Crystal record: TaCoPt2Al4 (P4/mmm)

This crystal was built from TiCoNi2Al4 (P4/mmm; itself made from NiAl by substitution) by replacing Ti by Ta, then replacing Ni by Pt.

VASP relaxed the cell in PBEsol, with PBE PAW potentials (Al, Co, Ta_pv, Pt), a 500 eV cutoff, Gaussian smearing of 0.1 eV. A copy was also relaxed with the machine-learned potential MACE-MPA-0.

Computing times, on virtual CPUs of a shared Intel Xeon server
Method | k-points | One run
PBEsol (VASP) | 9×9×6 | not given
r2SCAN (GPAW) | 9×9×6 | 3.5 min on 8 CPUs
MS-PBEl (VASP) | 9×9×6 | not given
MACE-MPA-0 | n/a | under 1 s on 1 CPU
PBEsol+DMFT (w2dynamics) | 10×10×6 | not given
One run is the wall time to compute the 8-atom cell from scratch, at fixed geometry with those k-points, plus any analysis of its bands, orbitals and charges, which differs between methods. DMFT's k-points and times are for primitive cells, which can have fewer atoms, and one run covers its bands and all the iterations of its loop.

The anisotropy is the energy with the spins across an axis, as a mean over such directions, less that with them along it. Here that axis is the crystal's main axis of symmetry. It is the spin-orbit part alone, with no dipolar or shape energy, for a perfectly ordered crystal at 0 K, from the magnetic force theorem on a finer k-mesh than the one listed (in the first method, 16×16×9). In tests on 17 metals, PBEsol gave the measured sign for 16, but came within a factor of two for only 10. Bulk TaCoPt2Al4 was computed with parallel spins. At its relaxed geometry under PBEsol, the lower of two antiparallel starts ends within 15 meV per magnetic atom, so the true order is left open.

{"space_group": "P4/mmm (No. 123)", "abc_angstrom": [4.031, 4.031, 7.004], "angles": [90, 90, 90], "sites": [["Al", "4i", 0, 0.5, 0.2533], ["Ta", "1c", 0.5, 0.5, 0], ["Co", "1a", 0, 0, 0], ["Pt", "1b", 0, 0, 0.5], ["Pt", "1d", 0.5, 0.5, 0.5]]}

Property | PBEsol | MACE-MPA-0
Formation energy (eV/atom) | −0.566 | −0.567
Spin moment per atom (μB) | 0.08 | n/a
Volume per atom (Å³) | 14.23 | 14.49
Magnetocrystalline anisotropy (positive for an easy axis), in meV/atom | −0.023 | n/a

It has no band gap in PBEsol, and the states at the Fermi level are mainly Co d and Ta d. The force field EAM has no result, as it relaxes the parent to another structure. Dynamical mean-field theory (PBEsol+DMFT in w2dynamics; U = 7.3 eV and J = 0.88 eV on Co d) describes the paramagnet at 600 K. Such results depend on U and J. The paramagnet is a Fermi liquid. It has a mass enhancement of 1.4 and no large unscreened d moment.

At 0 K, MACE-MPA-0 finds it unstable, with imaginary vibration at the zone centre (down to 26i cm⁻¹).